Crystal record: HfAl3C2N2 (C2/m)

This crystal was built from HfMo3C2N2 (C2/m; itself made from MoN by substitution) by replacing Mo by Al.

How was it computed?
Our DFT code relaxed the cell in r2SCAN, with our DFT code's soft PAW datasets, plane waves to 500 eV, Gaussian smearing of 0.1 eV. A copy was also relaxed with the hybrid HSE06 (our DFT code) and PBEsol (our DFT code).

Computing times, on virtual CPUs of a shared Intel Xeon server
Method | k-points | One run
r2SCAN (our DFT code) | 12×8×12 | 3.5 min on 2 CPUs
PBEsol (our DFT code) | 12×8×12 | 2.1 min on 2 CPUs
r2SCAN (our DFT code, second run) | 12×8×12 | 4.4 min on 2 CPUs
MS-PBEl (VASP) | 12×8×12 | not given
HSE06 (our DFT code) | 10×7×10 | 2.3 min on 6 CPUs
HISS (our DFT code) | 10×7×10 | 3 min on 6 CPUs
One run is the wall time to compute the 8-atom cell from scratch, at fixed geometry with those k-points, plus any analysis of its bands, orbitals and charges, which differs between methods.

A machine-learned potential finds that this structure, once disturbed, distorts and gains at least 43 meV per atom. The formation energy's elemental references include diamond-cubic C. HSE06 tends to make a metal's bands too wide and its moments too large, so a GGA is often nearer to measurement. The density of states is a broadened average over interpolated bands, and can be 20% or more from the value at the Fermi level itself.

Where are the atoms?
data_HfAl3C2N2
_symmetry_space_group_name_H-M 'C2/m'
_symmetry_Int_Tables_number 12
_cell_length_a 11.352
_cell_length_b 2.997
_cell_length_c 5.258
_cell_angle_alpha 90
_cell_angle_beta 113.72
_cell_angle_gamma 90
loop_
_atom_site_label
_atom_site_fract_x
_atom_site_fract_y
_atom_site_fract_z
C1 0.1273 0 0.4632
N1 0.3668 0 0.0348
Al1 0.2576 0 0.2551
Al2 0 0.5 0.5
Hf1 0 0 0

What is known of its stability?
At 0 K, the machine-learned potential PET-OMat-S finds it unstable, with imaginary vibration at the zone centre (down to 127i cm⁻¹).

What does the calculation predict?
Property | Method and value
Formation energy (eV/atom) | r2SCAN gives −0.535, HSE06 gives −0.407, PBEsol gives −0.453
Volume per atom (Å³) | r2SCAN gives 10.24, HSE06 gives 10.20, PBEsol gives 10.17
Density of states at E_F (states/eV per atom) | r2SCAN gives 0.25, HSE06 gives 0.18, PBEsol gives 0.27

It has no band gap in r2SCAN, and the states at the Fermi level are mainly C p. It has none in HSE06 or HISS either.